Sn2HgZn2Te5 (R3m)

This crystal was derived from Cd2HgZn2Te5 (R3m; itself made from ZnTe by substitution) by replacing Cd by Sn.

Method
The geometry is from r2SCAN (VASP, 450 eV cutoff) under symmetry constraints. Single-point runs followed with the hybrid HSE06 (VASP). Values from PBEsol (VASP) and the machine-learned potential MACE-MPA-0 follow a separate relaxation.

Computing times, on virtual CPUs of a shared Intel Xeon server
Method | k-points | One run
r2SCAN (VASP) | 6×6×6 | 3.6 min on 8 CPUs
PBEsol (VASP) | 6×6×6 | 2.5 min on 2 CPUs
HSE06 (VASP) | 3×3×3 | 4.2 min on 16 CPUs
HSE12 (VASP) | 3×3×3 | 5.2 min on 16 CPUs
MACE-MPA-0 | n/a | under 1 s on 1 CPU
One run is the wall time to compute the 10-atom cell from scratch, at fixed geometry with those k-points, plus any analysis of its bands, orbitals and charges, which differs between methods.

A machine-learned potential finds that this structure, once disturbed, distorts and gains at least 71 meV per atom. Spin-orbit coupling is left out of the properties listed below, though the crystal holds Hg and Te.

Properties
Property | Method and value
Band gap (eV) | r2SCAN gives 0.04, HSE06 gives 0.29, PBEsol gives 0.00
Formation energy (eV/atom) | r2SCAN gives −0.244, PBEsol gives −0.155, MACE-MPA-0 gives −0.262
Volume per atom (Å³) | r2SCAN gives 35.76, PBEsol gives 34.35, MACE-MPA-0 gives 36.95

mBJ in the program VASP has no result, as it failed a test of convergence.

Stability
At 0 K, MACE-MPA-0 finds a vibration that is very soft or unstable.

Structure
The crystal is trigonal, R3m (No. 160, hexagonal axes), with a = 4.418 Å, c = 63.468 Å. Its sites are Zn 3a (0, 0, 0.1018), 3a (0, 0, 0.4900); Sn 3a (0, 0, 0.8910), 3a (0, 0, 0.3043); Te 3a (0, 0, 0.0588), 3a (0, 0, 0.4469), 3a (0, 0, 0.8357), 3a (0, 0, 0.2497), 3a (0, 0, 0.6628); Hg 3a (0, 0, 0.7090). Zn has 4 Te at 2.66 to 2.74 Å; Sn has 4 Te at 3.01 to 3.51 Å; Hg has 4 Te at 2.76 to 2.94 Å.